Magnetic moments of VBiO3 (Pnma)

The starting structure is Materials Project mp-756282.

VASP relaxed the atoms and the lattice in PBE+U, with PBE PAW potentials (O, V_pv, Bi), a 520 eV cutoff, Gaussian smearing of 0.05 eV, U = 3.25 eV on V d and 5×4×5 k-points along the computed cell's own vectors. The spins are collinear and spin–orbit coupling is left out, so no moment has an orbital part. An atom's moment is the part within a sphere round it, so the atoms' moments needn't add up to the cell's. In a test, such moments on V to Ni lay typically 0.2 to 0.4 μB from measured ordered moments. In a test, a search of spin orders like the one below ended with antiparallel spins for three in four known antiferromagnets, and with parallel ones for seven in eight ferromagnets.

Computing times, on virtual CPUs of a shared Intel Xeon server
Method | k-points | Work | Runs | Total CPU time
PBE+U (VASP) | 5×4×5 | 1 cell of 20 atoms, relaxed | 7 | 25 h
A total includes any relaxation, mostly from another method's geometry, and further runs for band edges, spin states, other properties or references, whose cells and meshes can differ.

The PBE+U formation energy is against the pure elements, each relaxed by the same method but with no U on V. It includes the fitted corrections of Wang et al. (2021) that the Materials Project uses: −0.687 eV for each O and −1.700 eV for each V. In a test on known compounds, such values lay typically 0.05 eV per atom from measured enthalpies, and over 0.18 in one case of ten. It doesn't show whether the crystal is stable against other compounds.

Net spin moment of the 20-atom cell: PBE+U gives 8.00 μB
Formation energy: PBE+U gives −2.082 eV/atom
Volume: PBE+U gives 12.52 Å³ per atom

In PBE+U the state given has parallel spins, and a gap at the computed k-points. Its spins started with sizes of 3 μB on V. The crystal was first relaxed from a start with parallel spins, and two other patterns of signs were then tried at that geometry. The first state is the one given. The nearest other had antiparallel spins that cancel, and lay within 1 meV per atom of V of it, above or below. So small a difference leaves the true order open. The relaxation kept the symmetry of the atoms and their starting spins. Any distortions of under 0.02 Å were then averaged out. The crystal started in the space group P21/c and ended in Pnma.

The crystal is orthorhombic (Pnma). Its 20-atom cell in fractional coordinates:
a, b, c = 5.492, 5.778, 9.613 Å; α, β, γ = 90°, 124.84°, 90°
O 0.3506 0.532 0.25
O 0.7371 0.8001 0.5483
O 0.1404 0.8001 0.9517
O 0.8596 0.3001 0.5483
O 0.2629 0.3001 0.9517
O 0.6494 0.032 0.25
O 0.3506 0.968 0.75
O 0.7371 0.6999 0.0483
O 0.1404 0.6999 0.4517
O 0.8596 0.1999 0.0483
O 0.2629 0.1999 0.4517
O 0.6494 0.468 0.75
V 0 0.5 0
V 0.5 0.5 0.5
V 0.5 0 0
V 0 0 0.5
Bi 0.7609 0.0434 0.75
Bi 0.2391 0.5434 0.75
Bi 0.7609 0.4566 0.25
Bi 0.2391 0.9566 0.25

Spin moments in μB, in the same order of atoms:
PBE+U: −0.02 −0.01 −0.01 −0.01 −0.01 −0.02 −0.02 −0.01 −0.01 −0.01 −0.01 −0.02 1.90 1.90 1.90 1.90 0.03 0.03 0.03 0.03